Relaxed structures: AuNbS3

Sheets with different numbers of (001) layers were taken from layered AuNbS3, stacked as in the bulk. Indices refer to the conventional cell of the ordered crystal (P21/m). Each sheet stands free in vacuum, and its atoms and in-plane lattice relaxed.

AuNbS3 (P21/m), relaxed in rVV10 (our DFT code):
{"group": "P2_1/m", "cell": {"a": 7.571, "b": 3.325, "c": 9.15, "beta": 107.35}, "sites": [["Au", "2e", 0.0076, 0.75, 0.2958], ["Nb", "2e", 0.4651, 0.25, 0.1968], ["S", "2e", 0.2871, 0.25, 0.6739], ["S", "2e", 0.3235, 0.75, 0.9895], ["S", "2e", 0.3258, 0.75, 0.3362]]}

AuNbS3 (P21/m), relaxed in HSE06+D3 (VASP):
{"group": "P2_1/m", "cell": {"a": 7.427, "b": 3.276, "c": 9.095, "beta": 105.42}, "sites": [["Au", "2e", 0.0113, 0.75, 0.2902], ["Nb", "2e", 0.4681, 0.25, 0.1955], ["S", "2e", 0.2877, 0.25, 0.6859], ["S", "2e", 0.3283, 0.75, 0.9953], ["S", "2e", 0.3293, 0.75, 0.3357]]}

A sheet of AuNbS3 (P21/m), 1 layer, relaxed in r2SCAN+D3(BJ) (our DFT code):
10
Lattice="3.2888 0 0 0 7.3968 0 0 0 18.8744" pbc="T T F"
S 2.467 1.683 6.393
S 2.467 4.583 6.688
Au 2.467 6.856 6.917
Nb 0.822 3.019 7.697
S 0.822 4.994 9.42
S 2.467 2.403 9.454
Nb 2.467 4.378 11.177
Au 0.822 0.541 11.958
S 0.822 2.814 12.187
S 0.822 5.714 12.481

A sheet of AuNbS3 (P21/m), 1 layer, relaxed in rVV10 (our DFT code):
10
Lattice="3.3247 0 0 0 7.5023 0 0 0 18.8744" pbc="T T F"
S 2.494 1.704 6.353
S 2.494 4.631 6.645
Au 2.494 6.944 6.888
Nb 0.831 3.054 7.676
S 0.831 5.067 9.418
S 2.494 2.435 9.456
Nb 2.494 4.448 11.199
Au 0.831 0.558 11.987
S 0.831 2.871 12.23
S 0.831 5.799 12.522

A sheet of AuNbS3 (P21/m), 1 layer, relaxed in HSE06+D3 (VASP):
10
Lattice="3.2774 0 0 0 7.3971 0 0 0 18.8744" pbc="T T F"
S 2.458 1.715 6.413
S 2.458 4.597 6.705
Au 2.458 6.877 6.907
Nb 0.819 3.042 7.699
S 2.458 2.432 9.441
S 0.819 4.965 9.433
Nb 2.458 4.355 11.175
Au 0.819 0.52 11.968
S 0.819 2.8 12.169
S 0.819 5.682 12.462

A sheet of AuNbS3 (P21/m), 2 layers, relaxed in r2SCAN+D3(BJ) (our DFT code):
20
Lattice="3.2875 0 0 0 7.4341 0 0 0 27.6085" pbc="T T F"
S 2.466 1.621 6.495
S 2.466 4.54 6.697
Au 2.466 6.815 6.961
Nb 0.822 2.999 7.752
S 0.822 5.028 9.408
S 2.466 2.447 9.532
Nb 2.466 4.488 11.182
Au 0.822 0.7 12.032
S 0.822 2.969 12.267
S 0.822 5.885 12.405
S 2.466 4.217 15.204
S 2.466 7.132 15.342
Au 2.466 1.967 15.577
Nb 0.822 5.613 16.427
S 0.822 0.221 18.077
S 2.466 5.074 18.201
Nb 2.466 7.102 19.856
Au 0.822 3.286 20.648
S 0.822 5.562 20.911
S 0.822 1.047 21.114

A sheet of AuNbS3 (P21/m), 2 layers, relaxed in rVV10 (our DFT code):
20
Lattice="3.3242 0 0 0 7.5444 0 0 0 27.6085" pbc="T T F"
S 2.493 1.619 6.403
S 2.493 4.567 6.59
Au 2.493 6.884 6.871
Nb 0.831 3.017 7.674
S 0.831 5.091 9.343
S 2.493 2.468 9.479
Nb 2.493 4.554 11.143
Au 0.831 0.715 12.003
S 0.831 3.024 12.257
S 0.831 5.969 12.382
S 2.493 4.282 15.226
S 2.493 7.227 15.351
Au 2.493 1.992 15.606
Nb 0.831 5.697 16.466
S 0.831 0.239 18.129
S 2.493 5.161 18.266
Nb 2.493 7.235 19.934
Au 0.831 3.368 20.738
S 0.831 5.684 21.018
S 0.831 1.088 21.205

A sheet of AuNbS3 (P21/m), 2 layers, relaxed in HSE06+D3 (VASP):
20
Lattice="3.2756 0 0 0 7.4204 0 0 0 27.6085" pbc="T T F"
S 2.457 1.749 6.4
S 2.457 4.644 6.645
Au 2.457 6.926 6.863
Nb 0.819 3.1 7.661
S 2.457 2.524 9.416
S 0.819 5.05 9.36
Nb 2.457 4.485 11.111
Au 0.819 0.678 11.941
S 0.819 2.955 12.147
S 0.819 5.849 12.345
S 2.457 4.233 15.263
S 2.457 7.128 15.462
Au 2.457 1.984 15.668
Nb 0.819 5.598 16.498
S 0.819 0.139 18.193
S 2.457 5.033 18.249
Nb 2.457 6.983 19.947
Au 0.819 3.157 20.745
S 0.819 5.439 20.963
S 0.819 0.913 21.209
